Relaxed structures from a DFT study of Co on C's site in SiC (F-43m)

They can include metastable forms and reference structures, such as a clean host or a free molecule. Learned potentials proposed many of the starting structures, and made any amorphous part.

A periodic cell (C35CoSi36, charge -1), relaxed in DD-RSH-CAM:
72
Lattice="0 -4.3567 8.7134 8.7134 0 4.3567 -4.3567 8.7134 0" pbc="T T T"
C -1.128 3.277 1.103
Si 2.174 -0.021 2.207
Si -0.036 2.183 2.215
Si 2.163 4.343 2.209
Si -2.2 4.356 2.193
Si -0.005 6.511 2.195
C 1.068 -1.109 3.287
C -1.112 1.084 3.298
C 3.277 1.077 3.3
C 1.078 3.274 3.301
C -1.102 5.429 3.281
C 3.259 5.439 3.277
C 1.081 7.606 3.273
Si -0.012 -0.007 4.369
Si 4.357 -0.014 4.365
Si 2.172 2.174 4.363
Si 6.524 2.173 4.369
Si -0.012 4.351 4.38
Si 4.346 4.351 4.362
Si -2.189 6.523 4.362
Si 2.171 6.524 4.362
Si 4.327 8.694 4.359
C 3.259 -1.102 5.419
C 1.083 1.087 5.449
C 3.262 3.262 5.449
C 5.441 1.078 5.464
C -1.1 3.255 5.451
C -3.279 5.433 5.465
C 1.091 5.445 5.451
C 5.428 5.446 5.458
C 3.25 7.608 5.451
Si -0.031 -2.196 6.545
Si 4.36 -2.16 6.539
Si 2.201 -0.002 6.536
Si -0.009 2.173 6.544
Si 4.351 2.187 6.544
Si -2.198 4.322 6.545
Si 2.172 4.348 6.543
Si 4.338 6.532 6.546
Si 6.543 -0.006 6.55
C 1.009 -1.078 7.612
C 5.48 -1.103 7.632
C -1.103 1.087 7.633
C 3.26 1.117 7.631
C -3.291 3.238 7.621
C 1.082 3.255 7.631
C 5.439 3.263 7.639
C -1.066 5.364 7.597
C 3.259 5.429 7.638
Si 2.645 -1.72 8.248
Si 6.535 -2.186 8.721
Si -0.029 -0.003 8.732
Si 4.354 -0.009 8.688
Si -2.192 2.175 8.722
Si 2.172 2.18 8.718
Si 6.524 2.175 8.728
Si -0.012 4.323 8.727
Si 4.344 4.341 8.727
Co 1.373 -2.951 9.508
C 5.424 -3.279 9.803
C 7.61 -1.098 9.814
C 1.088 1.068 9.811
C 5.433 1.086 9.812
C -1.085 3.231 9.821
C 3.252 3.258 9.817
C 3.287 -1.081 9.883
Si 4.353 -2.196 10.922
Si 6.523 -0.005 10.902
Si 4.344 2.163 10.894
Si 2.155 4.342 10.897
C 7.584 -3.279 11.974
C 5.442 -1.095 11.995
